Crystal record: Mn3Fe6Co4Ni2 (P-1)

This crystal was derived from MnFe2Co2 (R-3m; itself made from Fe by substitution) by replacing 33.3% of the Co by Ni in an ordered pattern.

How was it computed?
PBEsol: plane-wave DFT, gave the structure
PET-OMat-S: machine-learned potential, relaxed for itself

Computing times, on virtual CPUs of a shared AMD EPYC server
Method | k-points | One run
PBEsol | 9×9×3 | 3.5 min on 4 CPUs
PET-OMat-S | n/a | under 1 s on 1 CPU
One run is the wall time to compute the 15-atom cell from scratch, at fixed geometry with those k-points, plus any analysis of its bands, orbitals and charges, which differs between methods.

The formation energy's elemental references include antiferromagnetic fcc Mn. The spins were started parallel, and another order may lie lower.

Where are the atoms?
The crystal is triclinic (P-1). Its primitive cell in fractional coordinates:
a, b, c = 4.222, 4.225, 10.091 Å; α, β, γ = 81.99°, 85.88°, 60.07°
Mn 0 0 0
Mn 0.3329 0.3346 0.9998
Mn 0.6671 0.6654 0.0002
Fe 0.6689 0.065 0.802
Fe 0.0014 0.3983 0.802
Fe 0.3346 0.7307 0.8022
Fe 0.9986 0.6017 0.198
Fe 0.3311 0.935 0.198
Fe 0.6654 0.2693 0.1978
Ni 0.334 0.1326 0.6009
Ni 0.666 0.8674 0.3991
Co 0.6683 0.4644 0.6004
Co 0.0024 0.7981 0.6004
Co 0.3317 0.5356 0.3996
Co 0.9976 0.2019 0.3996

What does the calculation predict?
Formation energy (eV/atom): PET-OMat-S gives 0.047
Volume per atom (Å³): PET-OMat-S gives 10.78
Bulk modulus (GPa): PET-OMat-S gives 68

The force field MEAM disagrees on the bulk modulus, giving 177 GPa. r2SCAN in a DFT program has no result, as it relaxes the crystal to another structure. The hybrid HSE06 in a DFT program has no result, as its electronic state failed the program's own checks.

What is known of its stability?
At 0 K, PET-OMat-S finds no imaginary vibration at the zone centre. In PBEsol it is unstable against its elements.